Relaxed structures: Pd4Se

In Pd4Se, every Pd atom was replaced by Ni, Cu or Pt. Each began in the structure of Pd4Se, and the atoms and the lattice relaxed within its symmetry.

Pd4Se (P-421c), relaxed in PBEsol (VASP):
{"group": "P-42_1c", "cell": {"a": 5.218, "c": 5.639}, "sites": [["Pd", "8e", 0.1268, 0.2678, 0.3454], ["Se", "2a", 0, 0, 0]]}

Ni4Se (I-42m), held on the lattice of Pd4Se, spin-polarized, relaxed in PBEsol (VASP):
{"group": "I-42m", "cell": {"a": 5.218, "c": 5.639}, "sites": [["Ni", "8i", 0.1857, 0.1857, 0.3456], ["Se", "2a", 0, 0, 0]]}
